Relaxed structures from a DFT study of Ni on Ga's site in GaSb (F-43m)

They can include metastable forms and reference structures, such as a clean host or a free molecule. Learned potentials proposed many of the starting structures, and made any amorphous part.

A periodic cell (Ga26NiSb27, charge -1), relaxed in r2SCAN+rVV10:
54
Lattice="9.157 0 -9.157 0 9.157 -9.157 9.157 9.157 0" pbc="T T T"
Ga 15.297 15.285 -18.278
Ga 12.162 12.19 -18.249
Sb 10.546 10.544 -16.914
Sb 16.942 16.837 -16.927
Sb 13.729 13.736 -16.786
Ga 6.177 9.159 -15.329
Ga 12.161 9.237 -15.304
Ga 9.219 12.193 -15.304
Ga 12.218 15.272 -15.254
Ga 18.286 15.285 -15.284
Ga 15.246 12.213 -15.247
Sb 10.694 7.63 -13.758
Sb 7.649 10.687 -13.753
Sb 13.733 10.656 -13.739
Sb 10.687 13.736 -13.742
Sb 16.781 13.741 -13.733
Sb 13.732 16.82 -13.738
Ga 12.212 6.126 -12.199
Ga 9.167 9.151 -12.221
Ga 15.307 9.236 -12.169
Ga 6.103 12.204 -12.207
Ga 12.225 12.212 -12.225
Ga 18.252 12.2 -12.171
Ga 9.196 15.281 -12.18
Ga 15.25 15.277 -12.219
Sb 10.686 4.559 -10.686
Sb 7.632 7.632 -10.682
Sb 13.768 7.633 -10.687
Sb 4.556 10.685 -10.66
Sb 10.687 10.684 -10.687
Sb 7.627 13.731 -10.687
Sb 13.738 13.74 -10.688
Sb 16.911 10.557 -10.568
Sb 10.535 16.837 -10.537
Ga 9.157 6.091 -9.157
Ga 12.222 9.149 -9.167
Ga 9.162 12.219 -9.152
Ga 15.302 12.196 -9.217
Ga 12.181 15.289 -9.182
Ga 6.093 9.15 -9.145
Sb 13.757 10.683 -7.652
Sb 7.627 4.559 -7.627
Sb 4.553 7.632 -7.618
Sb 10.679 7.631 -7.633
Sb 7.627 10.684 -7.627
Sb 10.696 13.732 -7.617
Ga 3.061 3.045 -6.097
Ga 6.112 6.126 -6.103
Ga 9.147 9.15 -6.091
Sb 4.58 4.579 -4.576
Sb 10.662 10.687 -4.558
Sb 7.627 7.63 -4.548
Ga 2.982 0.003 -2.982
Ni 9.147 9.156 -0.009

A periodic cell (Ga26NiSb27, charge -1, net moment 2 μB), relaxed in r2SCAN+rVV10 with forces of up to 0.14 eV/Å left:
54
Lattice="9.157 0 -9.157 0 9.157 -9.157 9.157 9.157 0" pbc="T T T"
Ga 12.189 12.161 -18.273
Ga 15.283 15.307 -18.272
Sb 10.617 10.551 -16.851
Sb 16.877 16.902 -16.891
Sb 13.731 13.731 -16.792
Ga 12.208 9.189 -15.264
Ga 9.2 12.162 -15.28
Ga 15.258 12.216 -15.257
Ga 12.211 15.253 -15.261
Ga 18.273 15.314 -15.286
Ga 15.284 18.304 -15.284
Sb 10.688 7.63 -13.736
Sb 7.626 10.685 -13.732
Sb 13.733 10.684 -13.737
Sb 10.68 13.732 -13.739
Sb 16.793 13.731 -13.731
Sb 13.736 16.783 -13.734
Ga 12.199 6.098 -12.197
Ga 9.159 9.155 -12.211
Ga 15.26 9.19 -12.209
Ga 6.119 12.232 -12.195
Ga 12.214 12.216 -12.213
Ga 18.28 12.159 -12.181
Ga 9.203 15.306 -12.188
Ga 15.262 15.253 -12.207
Ga 12.186 18.304 -12.185
Sb 10.679 4.541 -10.676
Sb 7.634 7.627 -10.68
Sb 13.736 7.63 -10.688
Sb 4.582 10.684 -10.686
Sb 10.68 10.688 -10.681
Sb 13.739 13.731 -10.676
Sb 7.637 13.774 -10.677
Sb 16.854 10.534 -10.618
Sb 10.58 16.901 -10.592
Ni 9.164 0.048 -9.151
Ga 9.158 6.083 -9.156
Ga 6.105 9.155 -9.154
Ga 12.211 9.153 -9.159
Ga 9.157 12.229 -9.156
Ga 15.291 12.159 -9.187
Ga 12.183 15.314 -9.191
Sb 7.638 4.541 -7.633
Sb 4.579 7.63 -7.626
Sb 10.679 7.627 -7.633
Sb 7.634 10.688 -7.633
Sb 13.73 10.685 -7.628
Sb 10.677 13.773 -7.634
Ga 3.042 3.075 -6.114
Ga 6.118 6.099 -6.112
Ga 9.153 9.153 -6.099
Sb 4.579 4.581 -4.578
Sb 7.625 7.629 -4.573
Sb 10.686 10.685 -4.582

A periodic cell (Ga26NiSb27, charge +1), relaxed in r2SCAN+rVV10:
54
Lattice="9.157 0 -9.157 0 9.157 -9.157 9.157 9.157 0" pbc="T T T"
Sb 16.865 16.941 -16.879
Sb 10.632 10.466 -16.835
Sb 13.738 13.732 -16.788
Ga 9.143 6.184 -15.282
Ga 9.195 12.156 -15.274
Ga 12.244 9.175 -15.228
Sb 10.692 7.631 -13.722
Sb 7.631 10.682 -13.718
Sb 13.733 10.709 -13.736
Sb 10.683 13.734 -13.732
Sb 16.789 13.73 -13.735
Sb 13.737 16.754 -13.733
Ga 15.218 9.167 -12.251
Ga 6.112 6.1 -12.197
Ga 12.193 6.085 -12.195
Ga 9.159 9.156 -12.195
Ga 12.201 12.224 -12.2
Sb 10.671 4.512 -10.663
Sb 7.642 7.613 -10.675
Sb 13.717 7.627 -10.692
Sb 4.601 10.681 -10.68
Sb 10.678 10.688 -10.679
Sb 13.735 13.727 -10.678
Sb 7.642 13.781 -10.672
Sb 16.831 10.448 -10.645
Sb 10.59 16.942 -10.605
Ni 9.157 0.061 -9.155
Ga 9.158 6.078 -9.156
Ga 3.028 6.186 -9.16
Ga 6.122 9.155 -9.155
Ga 12.192 9.153 -9.16
Ga 9.153 12.231 -9.16
Ga 15.282 12.151 -9.166
Ga 15.283 6.179 -9.141
Ga 3.041 12.156 -9.125
Sb 7.651 4.511 -7.642
Sb 4.598 7.631 -7.62
Sb 10.673 7.612 -7.637
Sb 7.634 10.688 -7.635
Sb 13.707 10.677 -7.629
Sb 10.666 13.775 -7.645
Ga 6.098 0.038 -6.095
Ga 3.036 3.102 -6.116
Ga 6.123 6.084 -6.118
Ga 12.206 6.101 -6.11
Ga 9.154 9.155 -6.118
Ga 6.113 12.224 -6.111
Sb 4.579 4.577 -4.579
Sb 7.622 7.628 -4.592
Sb 10.685 10.678 -4.599
Ga 3.064 0.038 -3.055
Ga 6.123 3.098 -3.036
Ga 9.18 6.178 -3.033
Ga 9.14 12.155 -3.031

A periodic cell (Ga26NiSb27, charge +1, net moment 2 μB), relaxed in r2SCAN+rVV10 with forces of up to 0.13 eV/Å left:
54
Lattice="9.157 0 -9.157 0 9.157 -9.157 9.157 9.157 0" pbc="T T T"
Ga 12.175 12.178 -18.258
Ga 15.298 15.31 -18.288
Sb 16.913 16.879 -16.897
Sb 10.614 10.543 -16.817
Sb 13.737 13.734 -16.794
Ga 9.14 6.146 -15.282
Ga 6.149 9.169 -15.291
Ga 9.194 12.19 -15.267
Ga 15.258 12.233 -15.261
Ga 12.217 15.272 -15.256
Ga 12.208 9.198 -15.242
Sb 10.684 7.616 -13.727
Sb 7.631 10.683 -13.728
Sb 13.735 10.688 -13.737
Sb 10.687 13.73 -13.737
Sb 16.788 13.732 -13.734
Sb 13.737 16.792 -13.735
Ga 6.099 6.114 -12.212
Ga 12.2 6.104 -12.19
Ga 9.154 9.167 -12.202
Ga 15.257 9.197 -12.229
Ga 12.213 12.231 -12.206
Ga 18.281 12.186 -12.194
Sb 10.678 4.532 -10.675
Sb 7.628 7.611 -10.674
Sb 13.751 7.617 -10.694
Sb 4.564 10.676 -10.672
Sb 10.685 10.676 -10.68
Sb 7.631 13.741 -10.686
Sb 13.736 13.734 -10.677
Sb 16.85 10.529 -10.648
Sb 10.552 16.868 -10.591
Ni 9.168 0.075 -9.16
Ga 9.155 6.089 -9.155
Ga 6.096 9.166 -9.151
Ga 12.219 9.162 -9.162
Ga 9.157 12.234 -9.156
Ga 15.295 12.174 -9.199
Ga 12.172 15.312 -9.174
Sb 7.635 4.532 -7.633
Sb 4.564 7.622 -7.621
Sb 10.685 7.609 -7.639
Sb 7.629 10.676 -7.632
Sb 13.747 10.673 -7.637
Sb 10.684 13.738 -7.627
Ga 3.06 3.068 -6.112
Ga 6.112 6.106 -6.119
Ga 9.161 9.167 -6.108
Sb 4.579 4.573 -4.577
Sb 7.629 7.616 -4.586
Sb 10.683 10.682 -4.582
Ga 3.013 0.012 -3.02
Ga 6.099 3.07 -3.037
Ga 9.178 6.139 -3.04

A periodic cell (Ga26NiSb27, charge +1, net moment 4 μB), relaxed in r2SCAN+rVV10:
54
Lattice="9.157 0 -9.157 0 9.157 -9.157 9.157 9.157 0" pbc="T T T"
Ga 15.268 15.275 -18.302
Sb 10.573 10.594 -16.9
Sb 13.725 13.711 -16.791
Sb 16.838 16.838 -16.837
Ga 9.153 6.117 -15.267
Ga 12.177 9.212 -15.295
Ga 15.264 12.218 -15.259
Ga 12.208 15.249 -15.261
Sb 10.683 7.638 -13.745
Sb 7.627 10.687 -13.738
Sb 13.734 10.679 -13.737
Sb 10.676 13.713 -13.746
Sb 16.789 13.721 -13.728
Sb 13.735 16.77 -13.736
Ga 9.155 3.038 -12.182
Ga 12.213 6.129 -12.208
Ga 9.151 9.171 -12.213
Ga 15.292 9.213 -12.174
Ga 12.207 12.218 -12.21
Ga 9.171 15.276 -12.199
Ga 15.264 15.253 -12.207
Sb 10.686 4.584 -10.687
Sb 7.628 7.622 -10.685
Sb 13.746 7.636 -10.679
Sb 4.579 10.688 -10.688
Sb 10.682 10.672 -10.682
Sb 7.636 13.738 -10.678
Sb 13.741 13.718 -10.684
Sb 16.885 10.613 -10.581
Sb 10.639 16.838 -10.627
Ga 6.128 3.039 -9.153
Ga 12.179 3.033 -9.155
Ga 3.05 6.115 -9.157
Ga 9.156 6.111 -9.157
Ga 6.101 9.172 -9.162
Ga 9.159 12.221 -9.155
Ni 9.147 18.25 -9.166
Ga 12.213 9.17 -9.148
Sb 7.628 4.585 -7.627
Sb 4.572 7.637 -7.629
Sb 10.686 7.615 -7.628
Sb 7.633 10.672 -7.631
Sb 13.735 10.687 -7.626
Sb 10.683 13.734 -7.631
Ga 6.112 0.003 -6.111
Ga 9.161 3.032 -6.137
Ga 3.055 3.067 -6.1
Ga 6.107 6.128 -6.096
Ga 9.164 9.169 -6.098
Sb 4.58 4.586 -4.576
Sb 7.634 7.637 -4.562
Sb 10.687 10.687 -4.575
Ga 3.047 0.003 -3.043
Ga 6.111 3.072 -3.048

A periodic cell (Ga26NiSb27, charge -3), relaxed in r2SCAN+rVV10 with forces of up to 0.15 eV/Å left:
54
Lattice="9.157 0 -9.157 0 9.157 -9.157 9.157 9.157 0" pbc="T T T"
Ga 12.149 12.144 -18.242
Ga 15.312 15.321 -18.196
Sb 10.514 10.526 -16.962
Sb 16.897 16.956 -16.878
Sb 13.719 13.717 -16.805
Ga 12.141 9.249 -15.33
Ga 9.238 12.143 -15.321
Ga 12.21 15.23 -15.259
Ga 18.215 15.314 -15.3
Ga 15.284 18.255 -15.269
Ga 15.235 12.219 -15.227
Sb 10.677 7.639 -13.774
Sb 7.622 10.708 -13.752
Sb 13.737 10.634 -13.731
Sb 10.664 13.72 -13.747
Sb 16.814 13.716 -13.71
Sb 13.744 16.754 -13.728
Ga 12.209 6.159 -12.188
Ga 9.161 9.17 -12.229
Ga 12.242 12.22 -12.235
Ga 6.139 12.251 -12.178
Ga 15.274 15.23 -12.199
Ga 12.206 18.254 -12.182
Ga 15.338 9.258 -12.129
Ga 18.256 12.148 -12.136
Ga 9.275 15.324 -12.15
Sb 10.701 4.563 -10.687
Sb 7.638 7.636 -10.675
Sb 13.79 7.647 -10.661
Sb 4.568 10.708 -10.691
Sb 10.693 10.702 -10.683
Sb 13.763 13.716 -10.658
Sb 7.649 13.818 -10.663
Sb 10.599 16.955 -10.568
Sb 16.964 10.536 -10.501
Ga 12.177 15.313 -9.252
Ga 15.332 12.151 -9.209
Ni 9.158 18.247 -9.156
Ga 9.163 6.081 -9.149
Ga 6.088 9.171 -9.149
Ga 12.239 9.175 -9.147
Ga 9.166 12.251 -9.149
Sb 7.629 4.561 -7.607
Sb 4.544 7.639 -7.632
Sb 10.689 7.639 -7.624
Sb 7.634 10.703 -7.618
Sb 13.764 10.709 -7.603
Sb 10.686 13.81 -7.628
Ga 3.043 3.092 -6.109
Ga 6.128 6.158 -6.099
Ga 9.168 9.176 -6.071
Sb 4.59 4.617 -4.566
Sb 7.654 7.648 -4.519
Sb 10.71 10.706 -4.542

A periodic cell (Ga63NiSb64, charge -1), relaxed in r2SCAN+rVV10:
128
Lattice="-12.2093 0 12.2093 0 12.2093 12.2093 -12.2093 12.2093 0" pbc="T T T"
Ga -15.161 12.205 2.957
Sb -10.676 10.689 4.548
Sb -13.709 13.742 4.548
Sb -4.575 4.576 4.575
Sb -7.632 7.634 4.578
Ga -6.105 0.006 6.104
Ga -6.105 6.109 6.105
Ga -15.261 9.168 6.095
Ga -9.168 9.172 6.096
Ga -12.2 12.204 6.084
Ga -15.251 15.252 6.09
Sb -7.634 4.576 7.635
Sb -10.685 7.63 7.629
Sb -4.578 7.633 7.632
Sb -13.731 10.689 7.626
Sb -7.626 10.684 7.627
Sb -16.788 13.733 7.632
Sb -10.681 13.735 7.624
Sb -13.735 16.784 7.622
Ga -9.168 6.102 9.168
Ga -18.326 9.17 9.159
Ga -12.212 9.156 9.156
Ga -6.093 9.174 9.169
Ga -15.26 12.205 9.159
Ga -9.152 12.213 9.153
Ga -18.332 15.251 9.169
Ga -12.204 15.262 9.153
Ga -15.263 18.307 9.156
Sb -10.688 4.554 10.687
Sb -13.734 7.63 10.685
Sb -7.629 7.631 10.684
Sb -16.793 10.689 10.688
Sb -10.682 10.685 10.682
Sb -4.545 10.69 10.677
Sb -19.874 13.739 10.71
Sb -13.735 13.738 10.683
Sb -7.623 13.735 10.683
Sb -16.797 16.783 10.684
Sb -10.681 16.791 10.683
Sb -13.745 19.835 10.673
Ni -12.205 0.035 12.212
Ga -12.209 6.093 12.21
Ga -15.263 9.157 12.206
Ga -9.156 9.157 12.212
Ga -18.335 12.204 12.219
Ga -12.209 12.209 12.209
Ga -6.082 12.204 12.201
Ga -15.266 15.261 12.215
Ga -9.152 15.262 12.205
Ga -18.312 18.318 12.216
Ga -12.209 18.327 12.21
Ga -15.219 21.393 12.236
Ga -21.412 15.244 12.273
Sb -23.007 13.625 13.635
Sb -13.565 22.944 13.576
Sb -13.73 4.554 13.732
Sb -16.79 7.631 13.734
Sb -10.684 7.63 13.735
Sb -19.876 10.691 13.741
Sb -13.736 10.685 13.737
Sb -7.626 10.689 13.731
Sb -16.794 13.735 13.737
Sb -10.683 13.738 13.736
Sb -4.544 13.739 13.71
Sb -19.846 16.792 13.74
Sb -13.736 16.791 13.737
Sb -7.622 16.784 13.735
Sb -10.674 19.838 13.745
Sb -16.782 19.85 13.735
Ga -18.326 9.174 15.249
Ga -21.407 12.284 15.226
Ga -24.354 15.25 15.226
Ga -6.087 15.251 15.249
Ga -12.237 21.389 15.229
Ga -15.252 6.102 15.25
Ga -12.206 9.157 15.263
Ga -6.093 9.17 15.26
Ga -15.265 12.213 15.267
Ga -9.158 12.205 15.26
Ga -18.32 15.267 15.269
Ga -12.214 15.262 15.267
Ga -21.354 18.328 15.273
Ga -15.266 18.32 15.267
Ga -9.156 18.308 15.263
Sb -16.747 22.915 16.749
Sb -13.735 7.63 16.789
Sb -16.793 10.684 16.791
Sb -10.687 10.689 16.793
Sb -19.841 13.733 16.787
Sb -13.736 13.735 16.796
Sb -7.63 13.733 16.786
Sb -22.886 16.796 16.786
Sb -16.788 16.79 16.789
Sb -10.684 16.785 16.796
Sb -13.736 19.847 16.786
Sb -19.831 19.862 16.795
Ga -15.251 9.172 18.322
Ga -9.157 9.169 18.324
Ga -18.314 12.227 18.315
Ga -12.217 12.204 18.335
Ga -21.357 15.267 18.309
Ga -15.27 15.266 18.321
Ga -9.168 15.252 18.328
Ga -24.411 18.318 18.316
Ga -18.314 18.32 18.314
Ga -12.218 18.317 18.313
Sb -16.784 13.732 19.844
Sb -19.838 16.79 19.84
Sb -13.741 16.793 19.844
Sb -22.891 19.847 19.843
Sb -16.796 19.86 19.834
Sb -13.743 10.687 19.87
Sb -10.708 13.742 19.871
Sb -19.88 22.915 19.879
Ga -15.22 12.283 21.405
Ga -12.275 15.247 21.405
Ga -18.306 15.266 21.359
Ga -21.361 18.32 21.363
Ga -15.273 18.326 21.356
Ga -24.392 21.387 21.398
Ga -9.257 12.205 21.462
Sb -16.78 16.79 22.889
Sb -19.845 19.85 22.893
Sb -13.618 13.618 22.999
Sb -23.065 22.942 23.049
Ga -15.214 15.241 24.354
Ga -18.315 18.317 24.41
Ga -21.409 21.394 24.39

A periodic cell (Ga63NiSb64, charge -2, net moment 1 μB), relaxed in r2SCAN+rVV10:
128
Lattice="-12.2093 0 12.2093 0 12.2093 12.2093 -12.2093 12.2093 0" pbc="T T T"
Sb -10.685 10.69 4.542
Sb -13.725 13.742 4.547
Sb -4.575 4.581 4.577
Sb -7.634 7.638 4.576
Ga -6.104 6.111 6.105
Ga -9.173 9.176 6.092
Ga -12.207 12.208 6.078
Ga -15.249 15.25 6.092
Sb -7.632 4.581 7.633
Sb -10.683 7.632 7.627
Sb -4.575 7.637 7.634
Sb -13.733 10.689 7.624
Sb -7.626 10.685 7.627
Sb -16.789 13.739 7.63
Sb -10.684 13.735 7.623
Sb -13.736 16.791 7.625
Ga -9.17 6.099 9.17
Ga -12.213 9.156 9.153
Ga -6.09 9.176 9.173
Ga -15.263 12.206 9.155
Ga -9.151 12.215 9.153
Ga -18.328 15.25 9.17
Ga -12.203 15.265 9.153
Ga -15.251 18.32 9.168
Sb -10.685 4.555 10.686
Sb -13.733 7.63 10.686
Sb -7.627 7.633 10.683
Sb -16.794 10.689 10.686
Sb -10.681 10.686 10.681
Sb -4.54 10.688 10.686
Sb -19.874 13.741 10.694
Sb -13.735 13.74 10.683
Sb -7.62 13.735 10.687
Sb -16.793 16.79 10.683
Sb -10.683 16.797 10.685
Sb -13.738 19.864 10.68
Ni -12.205 0.045 12.212
Ga -12.209 6.086 12.21
Ga -15.265 9.156 12.206
Ga -9.153 9.156 12.213
Ga -18.341 12.208 12.212
Ga -12.209 12.21 12.209
Ga -6.075 12.207 12.208
Ga -15.265 15.265 12.215
Ga -9.152 15.265 12.204
Ga -18.313 18.316 12.221
Ga -12.208 18.34 12.21
Ga -21.409 15.232 12.271
Ga -15.217 21.402 12.263
Sb -22.995 13.641 13.639
Sb -13.594 22.983 13.596
Sb -13.732 4.555 13.733
Sb -16.791 7.632 13.735
Sb -10.684 7.63 13.734
Sb -19.877 10.69 13.734
Sb -13.737 10.686 13.738
Sb -7.623 10.689 13.734
Sb -16.795 13.736 13.734
Sb -10.682 13.74 13.736
Sb -4.543 13.741 13.727
Sb -19.844 16.789 13.735
Sb -13.733 16.797 13.735
Sb -7.625 16.791 13.737
Sb -16.784 19.849 13.734
Sb -10.68 19.867 13.738
Ga -15.249 6.099 15.248
Ga -18.327 9.176 15.246
Ga -21.409 12.278 15.22
Ga -24.358 15.235 15.223
Ga -6.089 15.25 15.249
Ga -12.263 21.402 15.22
Ga -15.187 24.377 15.19
Ga -12.205 9.156 15.265
Ga -15.266 12.215 15.268
Ga -9.155 12.207 15.263
Ga -18.321 15.265 15.269
Ga -12.214 15.265 15.267
Ga -21.36 18.314 15.268
Ga -15.267 18.32 15.269
Ga -9.167 18.321 15.251
Ga -18.306 21.367 15.266
Sb -13.735 7.632 16.791
Sb -16.792 10.685 16.792
Sb -10.684 10.689 16.794
Sb -19.843 13.73 16.784
Sb -13.732 13.735 16.798
Sb -7.628 13.739 16.789
Sb -22.893 16.791 16.784
Sb -16.787 16.787 16.789
Sb -10.682 16.792 16.793
Sb -19.837 19.848 16.79
Sb -13.732 19.848 16.785
Sb -16.765 22.909 16.766
Ga -15.246 9.176 18.327
Ga -18.314 12.227 18.314
Ga -12.21 12.208 18.343
Ga -21.359 15.265 18.306
Ga -15.268 15.264 18.324
Ga -9.168 15.251 18.327
Ga -24.406 18.316 18.315
Ga -18.313 18.314 18.314
Ga -12.222 18.315 18.314
Ga -21.361 21.367 18.322
Ga -15.265 21.366 18.306
Ga -18.314 24.413 18.314
Sb -16.782 13.727 19.846
Sb -19.839 16.787 19.841
Sb -13.733 16.788 19.846
Sb -22.893 19.848 19.843
Sb -16.788 19.847 19.839
Sb -13.733 10.688 19.876
Sb -10.69 13.742 19.873
Sb -19.861 22.909 19.863
Ga -15.217 12.276 21.409
Ga -12.27 15.232 21.407
Ga -18.304 15.264 21.36
Ga -21.358 18.32 21.361
Ga -15.267 18.313 21.361
Ga -24.365 21.399 21.406
Ga -18.321 21.366 21.363
Ga -21.439 24.377 21.439
Sb -16.781 16.787 22.895
Sb -19.843 19.849 22.896
Sb -13.629 13.635 22.994
Sb -23.036 22.982 23.029
Ga -15.217 15.23 24.357
Ga -18.314 18.315 24.406
Ga -21.41 21.404 24.364

A periodic cell (Ga63NiSb64, net moment 1 μB), relaxed in r2SCAN+rVV10:
128
Lattice="-12.2093 0 12.2093 0 12.2093 12.2093 -12.2093 12.2093 0" pbc="T T T"
Ga -6.099 3.053 3.047
Ga -15.21 12.207 3.005
Sb -4.576 4.575 4.577
Sb -7.631 7.63 4.579
Sb -10.674 10.683 4.573
Sb -13.726 13.735 4.571
Ga -6.105 0.01 6.106
Ga -9.162 3.054 6.109
Ga -3.048 3.055 6.102
Ga -12.212 6.11 6.102
Ga -6.104 6.11 6.105
Ga -15.26 9.163 6.102
Ga -9.162 9.16 6.107
Ga -12.203 12.208 6.099
Sb -7.632 4.576 7.634
Sb -10.685 7.624 7.637
Sb -4.577 7.63 7.632
Sb -13.733 10.684 7.63
Sb -7.629 10.681 7.632
Sb -16.786 13.732 7.633
Sb -10.682 13.738 7.632
Sb -13.736 16.789 7.632
Ga -6.108 3.055 9.162
Ga -9.17 6.092 9.17
Ga -18.318 9.164 9.161
Ga -12.212 9.156 9.159
Ga -6.104 9.16 9.163
Ga -21.416 12.208 9.209
Ga -15.258 12.207 9.161
Ga -9.155 12.212 9.157
Ga -12.206 15.267 9.158
Ga -15.255 18.324 9.164
Sb -10.693 4.54 10.694
Sb -13.732 7.625 10.686
Sb -7.635 7.624 10.686
Sb -16.788 10.685 10.686
Sb -10.683 10.682 10.684
Sb -4.57 10.686 10.677
Sb -19.849 13.735 10.694
Sb -13.734 13.738 10.684
Sb -7.63 13.738 10.684
Sb -16.787 16.789 10.684
Sb -10.683 16.796 10.685
Sb -13.735 19.859 10.681
Ni -12.216 0.101 12.204
Ga -18.318 6.111 12.207
Ga -12.208 6.09 12.211
Ga -6.098 6.113 12.211
Ga -15.26 9.156 12.208
Ga -9.158 9.156 12.212
Ga -18.32 12.208 12.217
Ga -12.209 12.211 12.21
Ga -6.098 12.208 12.205
Ga -15.26 15.267 12.213
Ga -9.157 15.266 12.208
Ga -12.208 18.337 12.211
Ga -15.215 21.426 12.231
Ga -21.398 15.221 12.254
Sb -13.603 23.001 13.621
Sb -13.726 4.539 13.726
Sb -16.782 7.624 13.734
Sb -10.684 7.627 13.734
Sb -19.847 10.685 13.746
Sb -13.734 10.682 13.736
Sb -7.629 10.684 13.735
Sb -22.937 13.592 13.697
Sb -16.786 13.738 13.737
Sb -10.684 13.737 13.736
Sb -4.565 13.733 13.726
Sb -19.847 16.784 13.736
Sb -13.734 16.796 13.736
Sb -7.629 16.788 13.736
Sb -16.772 19.861 13.731
Sb -10.68 19.86 13.741
Ga -15.249 6.092 15.25
Ga -24.374 15.224 15.233
Ga -12.236 21.417 15.228
Ga -18.312 9.16 15.258
Ga -12.206 9.156 15.262
Ga -6.099 9.165 15.26
Ga -21.349 12.246 15.281
Ga -15.262 12.212 15.264
Ga -9.159 12.207 15.26
Ga -18.312 15.271 15.265
Ga -12.212 15.267 15.262
Ga -21.362 18.318 15.265
Ga -15.26 18.329 15.262
Ga -9.163 18.322 15.256
Sb -13.733 7.624 16.784
Sb -16.787 10.681 16.789
Sb -10.683 10.684 16.789
Sb -19.822 13.744 16.806
Sb -13.735 13.738 16.789
Sb -7.632 13.732 16.787
Sb -22.892 16.785 16.783
Sb -16.786 16.797 16.787
Sb -10.682 16.788 16.789
Sb -19.839 19.846 16.788
Sb -13.73 19.855 16.78
Sb -16.768 22.897 16.771
Ga -12.207 6.112 18.32
Ga -15.256 9.16 18.315
Ga -9.157 9.165 18.319
Ga -18.312 12.212 18.316
Ga -12.213 12.208 18.32
Ga -21.363 15.271 18.317
Ga -15.263 15.271 18.314
Ga -18.313 18.322 18.315
Sb -13.741 10.684 19.848
Sb -16.801 13.743 19.827
Sb -19.841 16.797 19.843
Sb -13.735 16.787 19.845
Sb -16.788 19.846 19.841
Sb -10.692 13.735 19.852
Sb -22.895 19.858 19.854
Sb -19.859 22.897 19.861
Ga -15.275 12.245 21.351
Ga -12.255 15.229 21.391
Ga -18.314 15.27 21.365
Ga -21.365 18.329 21.37
Ga -15.265 18.316 21.364
Ga -24.392 21.423 21.408
Sb -13.692 13.61 22.929
Sb -16.782 16.785 22.894
Sb -19.851 19.859 22.901
Sb -23.012 23.001 23.023
Ga -15.233 15.225 24.372
Ga -21.406 21.421 24.398

A periodic cell (Ga63NiSb64, charge -2, net moment 1 μB), relaxed in r2SCAN+rVV10:
128
Lattice="-12.2093 0 12.2093 0 12.2093 12.2093 -12.2093 12.2093 0" pbc="T T T"
Sb -10.687 10.69 4.547
Sb -13.73 13.739 4.542
Sb -4.573 4.576 4.574
Sb -7.63 7.633 4.576
Ga -6.102 6.104 6.103
Ga -9.169 9.172 6.091
Ga -12.212 12.215 6.078
Ga -15.247 15.248 6.09
Sb -7.631 4.577 7.633
Sb -10.681 7.632 7.63
Sb -4.575 7.633 7.631
Sb -13.735 10.688 7.621
Sb -7.629 10.683 7.63
Sb -16.791 13.741 7.626
Sb -10.684 13.736 7.623
Sb -13.738 16.789 7.625
Ga -9.169 6.095 9.17
Ga -12.216 9.159 9.154
Ga -6.09 9.172 9.17
Ga -15.267 12.208 9.152
Ga -9.153 12.218 9.155
Ga -18.329 15.246 9.17
Ga -12.204 15.268 9.153
Ga -15.25 18.321 9.166
Sb -10.689 4.554 10.69
Sb -13.736 7.627 10.683
Sb -7.628 7.632 10.682
Sb -16.797 10.686 10.683
Sb -10.681 10.684 10.682
Sb -4.545 10.69 10.688
Sb -19.877 13.735 10.691
Sb -13.737 13.739 10.679
Sb -7.621 13.735 10.685
Sb -16.792 16.788 10.679
Sb -10.682 16.796 10.683
Sb -13.735 19.865 10.68
Ni -12.172 0.021 12.177
Ga -12.212 6.089 12.213
Ga -15.267 9.157 12.205
Ga -9.153 9.159 12.217
Ga -18.34 12.21 12.21
Ga -12.21 12.212 12.21
Ga -6.075 12.215 12.213
Ga -15.265 15.266 12.213
Ga -9.151 15.268 12.205
Ga -18.311 18.316 12.22
Ga -12.208 18.339 12.209
Ga -21.421 15.216 12.27
Ga -15.201 21.422 12.263
Sb -23.027 13.634 13.65
Sb -13.604 23.043 13.605
Sb -13.733 4.552 13.734
Sb -16.789 7.63 13.739
Sb -10.682 7.627 13.737
Sb -19.875 10.687 13.731
Sb -13.737 10.681 13.738
Sb -7.619 10.688 13.735
Sb -16.794 13.734 13.734
Sb -10.678 13.738 13.738
Sb -4.539 13.739 13.731
Sb -19.851 16.783 13.73
Sb -13.733 16.796 13.734
Sb -7.624 16.788 13.739
Sb -16.773 19.858 13.726
Sb -10.679 19.865 13.736
Ga -15.247 6.096 15.248
Ga -18.327 9.173 15.245
Ga -21.411 12.272 15.218
Ga -24.359 15.243 15.235
Ga -6.088 15.247 15.247
Ga -12.261 21.422 15.203
Ga -15.21 24.367 15.212
Ga -12.204 9.157 15.268
Ga -15.265 12.214 15.266
Ga -9.151 12.208 15.268
Ga -18.321 15.268 15.266
Ga -12.212 15.266 15.266
Ga -21.358 18.315 15.273
Ga -15.265 18.324 15.266
Ga -9.165 18.321 15.251
Ga -18.301 21.371 15.27
Sb -13.738 7.63 16.79
Sb -16.789 10.68 16.789
Sb -10.682 10.686 16.798
Sb -19.847 13.734 16.784
Sb -13.733 13.734 16.795
Sb -7.625 13.74 16.791
Sb -22.894 16.796 16.793
Sb -16.789 16.792 16.789
Sb -10.678 16.789 16.792
Sb -19.837 19.852 16.79
Sb -13.726 19.858 16.774
Sb -16.78 22.91 16.781
Ga -15.245 9.173 18.326
Ga -18.312 12.222 18.314
Ga -12.208 12.21 18.342
Ga -9.168 15.247 18.328
Ga -21.361 15.272 18.31
Ga -15.265 15.268 18.321
Ga -24.409 18.32 18.318
Ga -18.316 18.321 18.317
Ga -12.219 18.317 18.312
Ga -21.36 21.368 18.328
Ga -15.269 21.37 18.303
Ga -18.316 24.411 18.317
Sb -16.782 13.733 19.848
Sb -19.84 16.791 19.842
Sb -22.896 19.844 19.843
Sb -16.789 19.852 19.839
Sb -13.731 10.685 19.875
Sb -10.688 13.736 19.877
Sb -13.729 16.782 19.853
Sb -19.85 22.908 19.851
Ga -15.215 12.272 21.412
Ga -12.269 15.215 21.422
Ga -18.308 15.271 21.363
Ga -21.36 18.324 21.361
Ga -15.272 18.315 21.36
Ga -24.36 21.397 21.401
Ga -18.327 21.368 21.361
Ga -21.417 24.365 21.418
Sb -16.792 16.797 22.895
Sb -19.842 19.843 22.897
Sb -13.646 13.632 23.03
Sb -22.998 22.973 22.999
Ga -15.231 15.242 24.359
Ga -18.317 18.32 24.41
Ga -21.401 21.397 24.36
